Relaxed structures: SiC

Films of SiC with (110) faces were cut to different thicknesses. Hydrogen caps every broken bond. The in-plane lattice was held at the bulk's, and all atoms relaxed.

SiC (F-43m), relaxed in PBEsol+D3 (GPAW):
{"group": "F-43m", "cell": {"a": 4.355}, "sites": [["C", "4a", 0, 0, 0], ["Si", "4c", 0.25, 0.25, 0.25]]}

The (110) surface of SiC (F-43m), 6.2 Å film, hydrogen-capped, relaxed in r2SCAN (VASP):
12
Lattice="4.3552 0 0 0 3.0796 0 0 0 20.024" pbc="T T F"
H 4.077 0 6.475
H 1.578 1.54 6.837
Si 3.251 0 7.716
C 2.201 1.54 7.743
C 4.351 0 9.239
Si 1.077 1.54 9.246
Si 3.255 0 10.778
C 2.173 1.54 10.785
C 0.023 0 12.282
Si 1.073 1.54 12.308
H 3.755 0 13.187
H 1.899 1.54 13.549

The (110) surface of SiC (F-43m), 6.2 Å film, hydrogen-capped, relaxed in PBEsol+D3 (GPAW):
12
Lattice="4.3542 0 0 0 3.0789 0 0 0 20.024" pbc="T T F"
H 4.109 0 6.464
H 1.553 1.539 6.82
Si 3.251 0 7.708
C 2.192 1.539 7.725
C 4.347 0 9.238
Si 1.078 1.539 9.243
Si 3.255 0 10.781
C 2.17 1.539 10.786
C 0.015 0 12.299
Si 1.074 1.539 12.316
H 3.73 0 13.204
H 1.932 1.539 13.56

The (110) surface of SiC (F-43m), 9.2 Å film, hydrogen-capped, relaxed in r2SCAN (VASP):
16
Lattice="4.3552 0 0 0 3.0796 0 0 0 23.1064" pbc="T T F"
H 4.08 0 6.478
H 1.58 1.54 6.836
Si 3.252 0 7.718
C 2.202 1.54 7.742
C 4.352 0 9.241
Si 1.079 1.54 9.247
Si 3.261 0 10.782
C 2.172 1.54 10.785
C 4.35 0 12.321
Si 1.083 1.54 12.324
Si 3.257 0 13.859
C 2.175 1.54 13.865
C 0.024 0 15.364
Si 1.074 1.54 15.388
H 3.758 0 16.27
H 1.902 1.54 16.628

The (110) surface of SiC (F-43m), 9.2 Å film, hydrogen-capped, relaxed in PBEsol+D3 (GPAW):
16
Lattice="4.3542 0 0 0 3.0789 0 0 0 23.1064" pbc="T T F"
H 4.111 0 6.465
H 1.556 1.539 6.818
Si 3.252 0 7.708
C 2.194 1.539 7.724
C 4.349 0 9.238
Si 1.08 1.539 9.242
Si 3.26 0 10.782
C 2.171 1.539 10.783
C 4.348 0 12.323
Si 1.083 1.539 12.325
Si 3.257 0 13.864
C 2.172 1.539 13.869
C 0.017 0 15.382
Si 1.075 1.539 15.398
H 3.733 0 16.289
H 1.934 1.539 16.641

The (110) surface of SiC (F-43m), 12.3 Å film, hydrogen-capped, relaxed in r2SCAN (VASP):
20
Lattice="4.3552 0 0 0 3.0796 0 0 0 26.1887" pbc="T T F"
H 4.081 0 6.48
H 1.581 1.54 6.837
Si 3.252 0 7.72
C 2.202 1.54 7.744
C 4.353 0 9.243
Si 1.08 1.54 9.248
Si 3.261 0 10.784
C 2.173 1.54 10.786
C 4.351 0 12.323
Si 1.085 1.54 12.325
Si 3.263 0 13.863
C 2.174 1.54 13.865
C 4.351 0 15.403
Si 1.084 1.54 15.404
Si 3.258 0 16.94
C 2.176 1.54 16.946
C 0.025 0 18.445
Si 1.075 1.54 18.468
H 3.759 0 19.352
H 1.903 1.54 19.708

The (110) surface of SiC (F-43m), 12.3 Å film, hydrogen-capped, relaxed in PBEsol+D3 (GPAW):
20
Lattice="4.3542 0 0 0 3.0789 0 0 0 26.1887" pbc="T T F"
H 4.112 0 6.465
H 1.557 1.539 6.817
Si 3.253 0 7.708
C 2.195 1.539 7.724
C 4.35 0 9.238
Si 1.081 1.539 9.242
Si 3.261 0 10.782
C 2.172 1.539 10.783
C 4.35 0 12.323
Si 1.085 1.539 12.324
Si 3.262 0 13.864
C 2.173 1.539 13.866
C 4.349 0 15.406
Si 1.084 1.539 15.407
Si 3.258 0 16.947
C 2.173 1.539 16.951
C 0.018 0 18.465
Si 1.076 1.539 18.48
H 3.734 0 19.372
H 1.935 1.539 19.723

The (110) surface of SiC (F-43m), 15.4 Å film, hydrogen-capped, relaxed in r2SCAN (VASP):
24
Lattice="4.3552 0 0 0 3.0796 0 0 0 29.2711" pbc="T T F"
H 4.082 0 6.481
H 1.582 1.54 6.838
Si 3.253 0 7.721
C 2.203 1.54 7.744
C 4.354 0 9.244
Si 1.081 1.54 9.249
Si 3.262 0 10.785
C 2.174 1.54 10.787
C 4.352 0 12.325
Si 1.086 1.54 12.326
Si 3.263 0 13.865
C 2.174 1.54 13.866
C 4.352 0 15.405
Si 1.085 1.54 15.406
Si 3.263 0 16.945
C 2.174 1.54 16.946
C 4.351 0 18.484
Si 1.084 1.54 18.486
Si 3.259 0 20.022
C 2.176 1.54 20.027
C 0.026 0 21.527
Si 1.075 1.54 21.55
H 3.76 0 22.434
H 1.904 1.54 22.79

The (110) surface of SiC (F-43m), 15.4 Å film, hydrogen-capped, relaxed in PBEsol+D3 (GPAW):
24
Lattice="4.3542 0 0 0 3.0789 0 0 0 29.2711" pbc="T T F"
H 4.113 0 6.466
H 1.558 1.539 6.817
Si 3.254 0 7.708
C 2.195 1.539 7.724
C 4.351 0 9.238
Si 1.082 1.539 9.242
Si 3.261 0 10.782
C 2.173 1.539 10.782
C 4.35 0 12.323
Si 1.086 1.539 12.324
Si 3.262 0 13.865
C 2.173 1.539 13.865
C 4.351 0 15.406
Si 1.085 1.539 15.407
Si 3.263 0 16.947
C 2.173 1.539 16.948
C 4.35 0 18.489
Si 1.084 1.539 18.489
Si 3.259 0 20.029
C 2.173 1.539 20.033
C 0.018 0 21.547
Si 1.077 1.539 21.563
H 3.735 0 22.454
H 1.936 1.539 22.806
